Relaxed structures: CrNi3S4

One point defect at a time was put into CrNi3S4: S vacancy; B interstitial. The perfect cell has 32 atoms. Its lattice was held, and the atoms relaxed.

A neutral S vacancy in CrNi3S4 (P-43m), 32-atom cell, spin-polarized, relaxed in r2SCAN:
{"group": "R3m", "cell": {"a": 14.641, "c": 8.966}, "sites": [["Cr", "3a", 0, 0, 0.4878], ["Cr", "9b", 0.0007, 0.5004, 0.4955], ["Ni", "9b", 0.0838, 0.1675, 0.6629], ["Ni", "9b", 0.1885, 0.0942, 0.3549], ["Ni", "18c", 0.0005, 0.2492, 0.9984], ["S", "9b", 0.0862, 0.1725, 0.9092], ["S", "9b", 0.1596, 0.0798, 0.5847], ["S", "9b", 0.1674, 0.3347, 0.5889], ["S", "18c", 0.087, 0.4131, 0.9125]]}

A neutral S vacancy in CrNi3S4 (P-43m), 32-atom cell, spin-polarized, relaxed in PBEsol:
{"group": "R3m", "cell": {"a": 14.495, "c": 8.876}, "sites": [["Cr", "3a", 0, 0, 0.4972], ["Cr", "9b", 0.1679, 0.3359, 0.8289], ["Ni", "9b", 0.0844, 0.1687, 0.6655], ["Ni", "9b", 0.1807, 0.0903, 0.3507], ["Ni", "18c", 0.0013, 0.2523, 0.9975], ["S", "9b", 0.0875, 0.175, 0.9117], ["S", "9b", 0.1597, 0.0798, 0.5847], ["S", "9b", 0.1677, 0.3354, 0.5874], ["S", "18c", 0.0878, 0.4168, 0.9121]]}

A neutral B interstitial in CrNi3S4 (P-43m), 32-atom cell, spin-polarized, relaxed in r2SCAN:
33
Lattice="-5.1762 5.1762 5.1762 5.1762 -5.1762 5.1762 5.1762 5.1762 -5.1762" pbc="T T T"
Ni 5.089 2.619 -2.559
S 3.734 1.4 -1.34
Ni 2.516 2.606 0.034
Ni 2.294 7.471 -0.038
S 4.586 -0.59 1.043
S 6.673 1.497 1.296
S 8.94 -1.32 1.37
S 1.41 1.245 1.389
S 3.856 3.764 1.37
S -1.247 3.929 1.435
S 1.16 6.337 1.47
Ni 4.964 -2.331 2.503
Ni 2.845 -0.213 2.503
Cr 7.667 -2.529 2.615
Ni 7.733 0.061 2.612
Ni 0.044 2.52 2.601
Cr 2.647 2.491 2.615
Ni 5.238 2.557 2.612
Cr -2.511 2.665 2.627
Ni 2.619 5.089 2.618
Cr 2.423 7.599 2.61
S 1.378 -1.301 3.784
S 1.4 3.734 3.836
S 6.463 -1.284 3.873
S -1.34 1.343 3.869
S 3.892 1.287 3.873
S -3.833 3.837 3.869
Ni 2.756 -2.42 5.149
Ni 2.606 2.516 5.21
B -1.806 3.37 6.359
S 1.245 1.41 6.565
Ni 2.52 0.044 7.777
S -1.301 1.378 8.96

A neutral B interstitial in CrNi3S4 (P-43m), 32-atom cell, spin-polarized, relaxed in PBEsol:
33
Lattice="-5.1247 5.1247 5.1247 5.1247 -5.1247 5.1247 5.1247 5.1247 -5.1247" pbc="T T T"
Ni 5.011 2.61 -2.584
S 3.706 1.409 -1.313
S 1.228 3.866 -1.226
Ni 2.238 7.363 -0.069
Ni 2.493 2.591 0.066
S 4.557 -0.567 1.002
S 6.607 1.483 1.242
S 8.791 -1.244 1.387
S 1.42 1.198 1.397
S 3.881 3.666 1.387
S -1.204 3.92 1.387
S 1.106 6.231 1.425
Ni 4.887 -2.269 2.484
Ni 2.856 -0.238 2.484
Ni 2.61 5.011 2.54
Cr 7.553 -2.475 2.626
Cr 2.65 2.429 2.626
Ni 0.076 2.516 2.553
Cr -2.464 2.66 2.562
Cr 2.369 7.493 2.551
Ni 7.573 0.1 2.651
Ni 5.224 2.449 2.651
S 1.346 -1.296 3.722
S -1.303 1.352 3.814
S 1.409 3.706 3.812
S -3.772 3.821 3.814
S 3.866 1.228 3.899
Ni 2.74 -2.385 5.071
Ni 2.591 2.493 5.191
B -1.794 3.331 6.248
S 1.198 1.42 6.521
Ni 2.516 0.076 7.677
S -1.296 1.346 8.847
